Computed properties of Ca2CoCuO4 (Immm)

This crystal was derived from CaCuO2 (Cmmm) by replacing 50% of the Cu by Co in an ordered pattern, then rearranging the Co and Cu atoms into a pattern of space group Immm.

How was it computed?
Structure relaxed by r2SCAN in our DFT code. Also run on that structure: the hybrid HSE06 (our DFT code). Relaxed separately: PBEsol (our DFT code).

Computing times, on virtual CPUs of a shared AMD EPYC server
Method | k-points | One run
r2SCAN (our DFT code) | 6×6×6 | 2.3 min on 2 CPUs
r2SCAN (VASP) | 6×6×6 | not given
PBEsol (our DFT code) | 6×6×6 | 2.3 min on 1 CPU
r2SCAN+rVV10 (our DFT code) | 6×6×6 | 1.8 min on 2 CPUs
HSE06 (our DFT code) | 6×6×6 | 2.9 min on 16 CPUs
HSEsol (our DFT code) | 6×6×6 | 3.3 min on 16 CPUs
One run is the wall time to compute the 16-atom cell from scratch, at fixed geometry with those k-points, plus any analysis of its bands, orbitals and charges, which differs between methods.

A machine-learned potential finds that this structure, once disturbed, distorts and gains at least 8 meV per atom. HSE06 tends to make a metal's bands too wide and its moments too large, so a GGA is often nearer to measurement. The density of states is a broadened average over interpolated bands, and can be 20% or more from the value at the Fermi level itself. Bulk Ca2CoCuO4 (Immm order with 100% unlike pairs) was computed with parallel spins. At its relaxed geometry under PBEsol, one antiparallel start ends about 15 meV per magnetic atom higher, and no other order was tried.

What does the calculation predict?
Formation energy (eV/atom): r2SCAN gives −1.948, PBEsol gives −1.750
Spin moment per atom (μB): r2SCAN gives 0.38, HSE06 gives 0.38, PBEsol gives 0.35
Volume per atom (Å³): r2SCAN gives 12.28, PBEsol gives 11.95
Density of states within 0.4 eV of E_F (states/eV per atom): r2SCAN gives 0.28, HSE06 gives 0.07, PBEsol gives 0.59

It has no band gap in r2SCAN, and the states at the Fermi level are mainly Co d and Cu d. It has none in HSE06 or HSEsol either. PBEsol+DMFT in the program w2dynamics has no result, as it moved more charge than its fixed density allows.

What is known of its stability?
At 0 K, PBEsol finds it unstable, with imaginary vibration at the zone centre (down to 164i cm⁻¹). In r2SCAN another ordering, of space group Cmmm, lies 38 meV/atom lower.

Where are the atoms?
Orthorhombic, Immm (No. 71), with a = 6.295 Å, b = 6.791 Å, c = 9.195 Å
O 8n (0.279, 0.181, 0), 4j (0, 1/2, 0.194), 4i (0, 0, 0.290)
Ca 8k (1/4, 1/4, 1/4)
Co 2d (0, 1/2, 0), 2b (1/2, 0, 0)
Cu 2c (0, 0, 1/2), 2a (0, 0, 0)